Relaxed structures: InSb3Se2Te4

Sheets with different numbers of (001) layers were taken from layered InSb3Se2Te4, stacked as in the bulk. Indices refer to the conventional cell of the ordered crystal (Pm). Each sheet stands free in vacuum, and its atoms and in-plane lattice relaxed.

A sheet of InSb3Se2Te4 (Pm), 1 layer, relaxed in PBE+D3(BJ) (VASP):
10
Lattice="4.1595 0 0 0 7.1619 0 0 0 20.2161" pbc="T T F"
Se 2.08 1.207 6.503
Se 0 4.814 6.553
In 2.08 5.998 7.875
Sb 0 2.398 7.975
Te 0 7.102 9.903
Te 2.08 3.622 9.961
Sb 2.08 1.177 11.92
Sb 0 4.763 11.987
Te 0 2.338 13.696
Te 2.08 5.972 13.744

A sheet of InSb3Se2Te4 (Pm), 2 layers, relaxed in PBE+D3(BJ) (VASP):
20
Lattice="4.1746 0 0 0 7.1857 0 0 0 29.867" pbc="T T F"
Se 2.087 1.194 6.477
Se 0 4.814 6.539
Sb 0 2.384 7.942
In 2.087 6.005 7.85
Te 2.087 3.596 9.929
Te 0 7.103 9.87
Sb 2.087 1.157 11.891
Sb 0 4.75 11.948
Te 0 2.326 13.663
Te 2.087 5.952 13.701
Se 2.087 3.51 16.179
Se 0 7.122 16.245
In 2.087 1.136 17.578
Sb 0 4.705 17.668
Te 0 2.242 19.589
Te 2.087 5.918 19.634
Sb 2.087 3.481 21.609
Sb 0 7.079 21.655
Te 2.087 1.092 23.409
Te 0 4.648 23.37
